Relaxed structures: Y2PtTe

The outermost plane of Pt on both faces of a (11-20) film of Y2PtTe was replaced by Ni, Pd or Ir. The film has 24 atoms in its cell. They relaxed, at the in-plane lattice that an earlier step gave it.

A (11-20) film of Y2PtTe, about 12 Å thick (on the ordered crystal's own axes), relaxed in PBEsol:
24
Lattice="7.5269 0.0045 0 -2.272 6.7859 0 0 0 23.3377" pbc="T T F"
Te 5.234 0.621 6.301
Pt -0.562 6.081 6.453
Y 2.507 1.908 6.817
Y 6.378 3.393 6.867
Y 1.297 5.583 8.383
Y 7.507 0.037 8.483
Te 3.994 3.9 8.624
Pt 0.72 2.792 8.671
Pt -0.475 6.086 10.537
Te 5.167 0.465 10.601
Y 2.445 2.008 10.741
Y -1.122 3.359 10.709
Y 1.309 5.401 12.596
Y -2.258 6.752 12.629
Te 4.031 3.858 12.737
Pt 0.661 2.693 12.801
Te 5.13 0.507 14.713
Pt -0.416 6.184 14.667
Y 6.371 3.43 14.855
Y 2.433 2.19 14.954
Y 1.371 5.301 16.521
Y 5.242 6.786 16.47
Pt 0.574 2.688 16.884
Te 4.098 4.014 17.037

A (11-20) film of Y2PtTe, about 12 Å thick (on the ordered crystal's own axes), relaxed in r2SCAN:
24
Lattice="7.5269 0.0045 0 -2.272 6.7859 0 0 0 23.3377" pbc="T T F"
Te 5.24 0.599 6.128
Pt -0.576 6.08 6.334
Y 2.504 1.921 6.703
Y 6.376 3.381 6.727
Y 1.291 5.574 8.284
Y 7.512 0.035 8.412
Te 4.015 3.893 8.544
Pt 0.699 2.79 8.574
Pt -0.456 6.101 10.506
Te 5.163 0.454 10.571
Y 2.422 2.039 10.697
Y -1.103 3.365 10.686
Y 1.286 5.432 12.641
Y -2.239 6.758 12.652
Pt 0.679 2.708 12.832
Te 4.027 3.847 12.766
Te 5.151 0.5 14.794
Pt -0.437 6.183 14.764
Y 6.376 3.428 14.925
Y 2.427 2.181 15.053
Y 1.368 5.314 16.634
Y 5.24 6.774 16.61
Pt 0.56 2.687 17.004
Te 4.104 3.992 17.21

A (11-20) film of Y2PtTe, about 12 Å thick (on the ordered crystal's own axes), with Ni for the outermost Pt, relaxed in PBEsol:
24
Lattice="7.5269 0.0045 0 -2.272 6.7859 0 0 0 23.736" pbc="T T F"
Te 5.225 0.62 6.499
Ni -0.507 6.092 6.761
Y 2.496 1.873 7.02
Y 6.371 3.42 7.088
Y 1.292 5.597 8.596
Y -0.005 0.025 8.664
Te 3.977 3.894 8.823
Pt 0.721 2.8 8.869
Pt -0.49 6.084 10.735
Te 5.172 0.466 10.798
Y 6.398 3.358 10.906
Y 2.439 2.005 10.951
Y 1.303 5.398 12.785
Y 5.262 6.751 12.83
Te 4.036 3.859 12.938
Pt 0.646 2.691 13.001
Te 5.113 0.501 14.913
Pt -0.415 6.193 14.867
Y 2.428 2.204 15.14
Y -1.141 3.418 15.072
Y 7.507 0.027 16.648
Y 1.36 5.265 16.716
Ni 0.629 2.699 16.975
Te 4.089 4.013 17.237

A (11-20) film of Y2PtTe, about 12 Å thick (on the ordered crystal's own axes), with Ni for the outermost Pt, relaxed in r2SCAN:
24
Lattice="7.5269 0.0045 0 -2.272 6.7859 0 0 0 23.736" pbc="T T F"
Te 5.212 0.595 6.327
Ni -0.483 6.086 6.638
Y 2.484 1.897 6.892
Y 6.366 3.404 6.946
Y 1.287 5.589 8.51
Y 0.009 0.015 8.575
Te 3.994 3.886 8.741
Pt 0.696 2.794 8.772
Pt -0.477 6.103 10.712
Te 5.171 0.458 10.769
Y 2.418 2.038 10.906
Y -1.116 3.364 10.882
Y 1.282 5.431 12.83
Y -2.252 6.757 12.854
Pt 0.659 2.71 13.024
Te 4.035 3.851 12.967
Te 5.13 0.493 14.995
Pt -0.44 6.187 14.964
Y 2.423 2.196 15.226
Y -1.126 3.408 15.161
Y 7.502 0.011 16.79
Y 1.348 5.29 16.844
Ni 0.653 2.693 17.098
Te 4.076 3.988 17.409

A (11-20) film of Y2PtTe, about 12 Å thick (on the ordered crystal's own axes), with Pd for the outermost Pt, relaxed in PBEsol:
24
Lattice="7.5269 0.0045 0 -2.272 6.7859 0 0 0 23.736" pbc="T T F"
Te 5.225 0.616 6.508
Pd -0.555 6.086 6.588
Y 2.515 1.918 7.051
Y 6.376 3.38 7.076
Y 1.301 5.578 8.579
Y 7.507 0.039 8.689
Te 4.006 3.909 8.835
Pt 0.708 2.791 8.879
Pt -0.473 6.085 10.721
Te 5.162 0.464 10.793
Y 2.441 2.009 10.943
Y -1.125 3.357 10.922
Y 1.305 5.402 12.793
Y -2.261 6.75 12.814
Te 4.026 3.857 12.943
Pt 0.663 2.692 13.015
Te 5.142 0.516 14.901
Pt -0.428 6.184 14.857
Y 6.371 3.432 15.047
Y 2.437 2.185 15.157
Y 1.379 5.311 16.685
Y 5.24 6.773 16.66
Pd 0.581 2.693 17.148
Te 4.089 4.009 17.228

A (11-20) film of Y2PtTe, about 12 Å thick (on the ordered crystal's own axes), with Pd for the outermost Pt, relaxed in r2SCAN:
24
Lattice="7.5269 0.0045 0 -2.272 6.7859 0 0 0 23.736" pbc="T T F"
Te 5.223 0.595 6.339
Pd -0.56 6.084 6.457
Y 2.508 1.935 6.933
Y 6.379 3.368 6.928
Y 1.296 5.568 8.483
Y 7.514 0.035 8.617
Te 4.029 3.901 8.748
Pt 0.685 2.788 8.779
Pt -0.454 6.101 10.693
Te 5.158 0.453 10.767
Y 2.419 2.041 10.895
Y -1.107 3.365 10.896
Y 1.283 5.434 12.841
Y -2.243 6.758 12.84
Pt 0.682 2.708 13.043
Te 4.022 3.846 12.969
Te 5.165 0.508 14.988
Pt -0.451 6.181 14.957
Y 6.378 3.428 15.119
Y 2.432 2.175 15.253
Y 1.372 5.328 16.803
Y 5.243 6.761 16.808
Pd 0.576 2.691 17.279
Te 4.087 3.988 17.397

A (11-20) film of Y2PtTe, about 12 Å thick (on the ordered crystal's own axes), with Ir for the outermost Pt, relaxed in PBEsol:
24
Lattice="7.5269 0.0045 0 -2.272 6.7859 0 0 0 23.736" pbc="T T F"
Te 5.266 0.677 6.465
Ir -0.532 6.082 6.648
Y 2.489 1.818 6.93
Y -1.156 3.49 7.15
Y -0.005 0.016 8.584
Y 1.278 5.643 8.555
Te 3.892 3.871 8.83
Pt 0.8 2.815 8.889
Pt -0.518 6.066 10.747
Te 5.193 0.454 10.792
Y 6.396 3.332 10.888
Y 2.457 1.967 11.004
Y 1.321 5.36 12.731
Y 5.26 6.725 12.848
Te 4.057 3.847 12.944
Pt 0.618 2.673 12.989
Pt -0.336 6.208 14.847
Te 5.028 0.478 14.906
Y 2.414 2.25 15.181
Y -1.141 3.409 15.152
Y -0.02 0.097 16.585
Y 1.354 5.211 16.806
Ir 0.604 2.689 17.088
Te 4.13 4.07 17.271

A (11-20) film of Y2PtTe, about 12 Å thick (on the ordered crystal's own axes), with Ir for the outermost Pt, relaxed in r2SCAN:
24
Lattice="7.5269 0.0045 0 -2.272 6.7859 0 0 0 23.736" pbc="T T F"
Te 5.269 0.661 6.295
Ir -0.531 6.079 6.536
Y 2.482 1.83 6.803
Y -1.151 3.476 7.018
Y -0.003 0.009 8.495
Y 1.27 5.63 8.47
Te 3.909 3.86 8.746
Pt 0.782 2.8 8.798
Pt -0.508 6.088 10.722
Te 5.192 0.45 10.76
Y -1.116 3.34 10.861
Y 2.44 2.002 10.967
Y 1.304 5.395 12.769
Y -2.252 6.733 12.875
Pt 0.628 2.695 13.014
Te 4.056 3.843 12.976
Pt -0.353 6.193 14.938
Te 5.045 0.467 14.99
Y -1.139 3.402 15.241
Y 2.406 2.237 15.266
Y -0.015 0.083 16.718
Y 1.346 5.223 16.933
Ir 0.605 2.686 17.2
Te 4.133 4.054 17.441
